In2GaAlSb4 (P-4m2)

This crystal was modelled from In2GaAlAs4 (P-4m2; itself made from AlAs by substitution) by replacing As by Sb.

How was it computed?
PBE: plane-wave DFT (VASP), gave the structure
HSE06: hybrid DFT (PySCF), at the PBE geometry
PET-OMat-S+D3(BJ): machine-learned potential, relaxed for itself

Computing times, on virtual CPUs of a shared server
Method | k-points | One run
PBE (VASP) | 6×6×2 | not given
r2SCAN (VASP) | 6×6×2 | not given
HSE06 (PySCF) | 3×3×1 | 39 min on 1 CPU
PET-OMat-S+D3(BJ) | n/a | under 1 s on 1 CPU
One run is the wall time to compute the 8-atom cell from scratch, at fixed geometry with those k-points, plus any analysis of its bands, orbitals and charges, which differs between methods.

Where are the atoms?
The crystal is tetragonal (P-4m2). Its primitive cell in JSON:
{"lattice_angstrom": [[4.5451, 0.0, 0.0], [0.0, 4.5451, 0.0], [0.0, 0.0, 12.8677]], "species": ["Al", "Ga", "Sb", "Sb", "Sb", "Sb", "In", "In"], "fractional": [[0.0, 0.0, 0.0], [0.0, 0.0, 0.5], [0.0, 0.5, 0.1163], [0.5, 0.0, 0.3834], [0.0, 0.5, 0.6166], [0.5, 0.0, 0.8837], [0.5, 0.5, 0.25], [0.5, 0.5, 0.75]]}

What does the calculation predict?
Method | Band gap (eV) | Formation energy (eV/atom) | Volume per atom (Å³) | Bulk modulus (GPa)
PBE | 0.00 | −0.129 | 33.23 | 41
HSE06 | 0.38 | n/a | n/a | n/a
PET-OMat-S+D3(BJ) | n/a | −0.039 | 31.88 | 45

It has no band gap in PBE.

What is known of its stability?
At 0 K, PBE finds no imaginary vibration at the zone centre, though local-orbital PBE+D3 in the program CP2K finds it unstable, with imaginary vibration at the zone centre (down to 118i cm⁻¹).